Relaxed structures: Y8CTe3S3

In Y8CTe3S3, one S atom in 6 was replaced by P or Se. All runs used one cell of 30 atoms, in which the atoms and the lattice relaxed.

Y8CTe3S3 (R-3m), relaxed in HSE06:
{"group": "R-3m", "cell": {"a": 7.945, "c": 20.93}, "sites": [["C", "3a", 0, 0, 0], ["S", "9e", 0, 0.5, 0], ["Te", "9d", 0, 0.5, 0.5], ["Y", "6c", 0, 0, 0.2664], ["Y", "18h", 0.0284, 0.5142, 0.7316]]}

Y8CTe3S3 (R-3m), relaxed in HSE12s:
{"group": "R-3m", "cell": {"a": 7.946, "c": 20.918}, "sites": [["C", "3a", 0, 0, 0], ["S", "9e", 0, 0.5, 0], ["Te", "9d", 0, 0.5, 0.5], ["Y", "6c", 0, 0, 0.2663], ["Y", "18h", 0.0283, 0.5141, 0.7317]]}

P substituting for S in Y8CTe3S3 (R-3m), 1 in 6, relaxed in r2SCAN:
{"group": "C2/m", "cell": {"a": 13.854, "b": 8.001, "c": 14.762, "beta": 108.35}, "sites": [["C", "2a", 0, 0, 0], ["C", "2d", 0, 0.5, 0.5], ["P", "2c", 0, 0, 0.5], ["S", "2b", 0, 0.5, 0], ["S", "4e", 0.25, 0.25, 0], ["S", "4f", 0.25, 0.25, 0.5], ["Te", "4i", 0.2498, 0, 0.2488], ["Te", "8j", 0.0003, 0.2513, 0.249], ["Y", "4i", 0.1196, 0.5, 0.4029], ["Y", "4i", 0.1196, 0, 0.9025], ["Y", "4i", 0.1314, 0, 0.3984], ["Y", "4i", 0.1333, 0.5, 0.8997], ["Y", "8j", 0.1084, 0.2698, 0.5983], ["Y", "8j", 0.1089, 0.2285, 0.0973]]}

P substituting for S in Y8CTe3S3 (R-3m), 1 in 6, relaxed in PBEsol:
{"group": "C2/m", "cell": {"a": 13.646, "b": 7.886, "c": 14.624, "beta": 108.24}, "sites": [["C", "2a", 0, 0, 0], ["C", "2d", 0, 0.5, 0.5], ["P", "2c", 0, 0, 0.5], ["S", "2b", 0, 0.5, 0], ["S", "4e", 0.25, 0.25, 0], ["S", "4f", 0.25, 0.25, 0.5], ["Te", "4i", 0.2497, 0, 0.2486], ["Te", "8j", 0.0003, 0.2511, 0.2492], ["Y", "4i", 0.1198, 0, 0.9024], ["Y", "4i", 0.1199, 0.5, 0.4028], ["Y", "4i", 0.132, 0, 0.3981], ["Y", "4i", 0.1331, 0.5, 0.8993], ["Y", "8j", 0.1088, 0.2702, 0.5985], ["Y", "8j", 0.109, 0.2289, 0.0974]]}

P substituting for S in Y8CTe3S3 (R-3m), 1 in 6, relaxed in HSE06:
{"group": "C2/m", "cell": {"a": 13.787, "b": 7.962, "c": 14.722, "beta": 108.31}, "sites": [["C", "2a", 0, 0, 0], ["C", "2d", 0, 0.5, 0.5], ["P", "2c", 0, 0, 0.5], ["S", "2b", 0, 0.5, 0], ["S", "4e", 0.25, 0.25, 0], ["S", "4f", 0.25, 0.25, 0.5], ["Te", "4i", 0.2498, 0, 0.2489], ["Te", "8j", 0.0003, 0.2513, 0.249], ["Y", "4i", 0.1196, 0, 0.9025], ["Y", "4i", 0.1197, 0.5, 0.4028], ["Y", "4i", 0.1315, 0, 0.3984], ["Y", "4i", 0.1333, 0.5, 0.8997], ["Y", "8j", 0.1084, 0.2698, 0.5984], ["Y", "8j", 0.1089, 0.2285, 0.0974]]}

P substituting for S in Y8CTe3S3 (R-3m), 1 in 6, relaxed in HSE12s:
{"group": "C2/m", "cell": {"a": 13.788, "b": 7.963, "c": 14.715, "beta": 108.32}, "sites": [["C", "2a", 0, 0, 0], ["C", "2d", 0, 0.5, 0.5], ["P", "2c", 0, 0, 0.5], ["S", "2b", 0, 0.5, 0], ["S", "4e", 0.25, 0.25, 0], ["S", "4f", 0.25, 0.25, 0.5], ["Te", "4i", 0.2498, 0, 0.2488], ["Te", "8j", 0.0003, 0.2513, 0.249], ["Y", "4i", 0.1195, 0, 0.9024], ["Y", "4i", 0.1196, 0.5, 0.4027], ["Y", "4i", 0.1314, 0, 0.3982], ["Y", "4i", 0.1332, 0.5, 0.8995], ["Y", "8j", 0.1084, 0.2698, 0.5985], ["Y", "8j", 0.1089, 0.2285, 0.0975]]}

Se substituting for S in Y8CTe3S3 (R-3m), 1 in 6, relaxed in r2SCAN:
{"group": "C2/m", "cell": {"a": 13.87, "b": 8.039, "c": 14.743, "beta": 108.4}, "sites": [["C", "2a", 0, 0, 0], ["C", "2d", 0, 0.5, 0.5], ["S", "2b", 0, 0.5, 0], ["S", "4e", 0.25, 0.25, 0], ["S", "4f", 0.25, 0.25, 0.5], ["Se", "2c", 0, 0, 0.5], ["Te", "4i", 0.2498, 0, 0.2466], ["Te", "8j", 0, 0.2501, 0.7499], ["Y", "4i", 0.1196, 0, 0.9027], ["Y", "4i", 0.1201, 0.5, 0.4028], ["Y", "4i", 0.1326, 0.5, 0.9006], ["Y", "4i", 0.1381, 0, 0.3966], ["Y", "8j", 0.1081, 0.2287, 0.0968], ["Y", "8j", 0.1108, 0.278, 0.5988]]}

Se substituting for S in Y8CTe3S3 (R-3m), 1 in 6, relaxed in PBEsol:
{"group": "C2/m", "cell": {"a": 13.666, "b": 7.923, "c": 14.603, "beta": 108.31}, "sites": [["C", "2a", 0, 0, 0], ["C", "2d", 0, 0.5, 0.5], ["S", "2b", 0, 0.5, 0], ["S", "4e", 0.25, 0.25, 0], ["S", "4f", 0.25, 0.25, 0.5], ["Se", "2c", 0, 0, 0.5], ["Te", "4i", 0.2498, 0, 0.2465], ["Te", "8j", 0.0002, 0.25, 0.75], ["Y", "4i", 0.1198, 0, 0.9027], ["Y", "4i", 0.1202, 0.5, 0.4026], ["Y", "4i", 0.1325, 0.5, 0.9002], ["Y", "4i", 0.1379, 0, 0.3963], ["Y", "8j", 0.1082, 0.2291, 0.097], ["Y", "8j", 0.1111, 0.2777, 0.599]]}

Se substituting for S in Y8CTe3S3 (R-3m), 1 in 6, relaxed in HSE06:
{"group": "C2/m", "cell": {"a": 13.803, "b": 8.0, "c": 14.703, "beta": 108.36}, "sites": [["C", "2a", 0, 0, 0], ["C", "2d", 0, 0.5, 0.5], ["S", "2b", 0, 0.5, 0], ["S", "4e", 0.25, 0.25, 0], ["S", "4f", 0.25, 0.25, 0.5], ["Se", "2c", 0, 0, 0.5], ["Te", "4i", 0.2499, 0, 0.2466], ["Te", "8j", 0.0001, 0.25, 0.75], ["Y", "4i", 0.1195, 0, 0.9027], ["Y", "4i", 0.12, 0.5, 0.4027], ["Y", "4i", 0.1326, 0.5, 0.9006], ["Y", "4i", 0.1381, 0, 0.3967], ["Y", "8j", 0.1081, 0.2287, 0.0969], ["Y", "8j", 0.1108, 0.2779, 0.5988]]}

Se substituting for S in Y8CTe3S3 (R-3m), 1 in 6, relaxed in HSE12s:
{"group": "C2/m", "cell": {"a": 13.804, "b": 8.0, "c": 14.696, "beta": 108.37}, "sites": [["C", "2a", 0, 0, 0], ["C", "2d", 0, 0.5, 0.5], ["S", "2b", 0, 0.5, 0], ["S", "4e", 0.25, 0.25, 0], ["S", "4f", 0.25, 0.25, 0.5], ["Se", "2c", 0, 0, 0.5], ["Te", "4i", 0.2499, 0, 0.2466], ["Te", "8j", 0.0001, 0.2501, 0.75], ["Y", "4i", 0.1195, 0, 0.9026], ["Y", "4i", 0.12, 0.5, 0.4026], ["Y", "4i", 0.1326, 0.5, 0.9004], ["Y", "4i", 0.138, 0, 0.3965], ["Y", "8j", 0.1082, 0.2287, 0.097], ["Y", "8j", 0.1109, 0.2778, 0.5989]]}
